Computed properties of In2Ga2S3Te (Cm)

The starting structure is that of GaS (R-3m), with 1/4 of the S replaced by Te and 1/2 of the Ga replaced by In in one ordered arrangement.

We optimised the atoms and lattice with plane-wave PBE+D3(BJ) in VASP, keeping the symmetry. We then ran the hybrid HSE06@PBE (GPAW) on the result.

Computing times, on virtual CPUs of a shared server
Method | k-points | One run
PBE+D3(BJ) (VASP) | 6×6×2 | not given
HSE06@PBE (GPAW) | 4×4×1 | 5.8 min on 4 CPUs
One run is the wall time to compute the 16-atom cell from scratch, at fixed geometry with those k-points, plus any analysis of its bands, orbitals and charges, which differs between methods.

Spin-orbit coupling is left out of the properties listed below, though the crystal holds Te. The formation energy's elemental references include the S8 molecule.

Band gap (eV): PBE+D3(BJ) gives 0.70, HSE06@PBE gives 1.34
Formation energy (eV/atom): PBE+D3(BJ) gives −0.516
Volume per atom (Å³): PBE+D3(BJ) gives 26.73

In PBE+D3(BJ) the gap is direct; the valence edge is mainly Te p and S p.

At 0 K, the machine-learned potential PET-OMAD-S+D3(BJ) finds no imaginary vibration in a supercell of 32 atoms.

data_In2Ga2S3Te
_symmetry_space_group_name_H-M 'Cm'
_symmetry_Int_Tables_number 8
_cell_length_a 16.744
_cell_length_b 3.851
_cell_length_c 13.31
_cell_angle_alpha 90
_cell_angle_beta 94.58
_cell_angle_gamma 90
loop_
_atom_site_label
_atom_site_fract_x
_atom_site_fract_y
_atom_site_fract_z
S1 0.1281 0 0.1956
S2 0.8612 0 0.3235
S3 0.6461 0 0.4224
S4 0.3551 0 0.556
S5 0.1602 0 0.67
S6 0.8525 0 0.8167
Ga1 0.4246 0 0.2553
Ga2 0.9182 0 0.4897
Ga3 0.5717 0 0.2675
Ga4 0.9133 0 0.9829
In1 0.0683 0 0.0136
In2 0.4235 0 0.7351
In3 0.0763 0 0.5036
In4 0.5906 0 0.7502
Te1 0.339 0 0.0754
Te2 0.6714 0 0.9424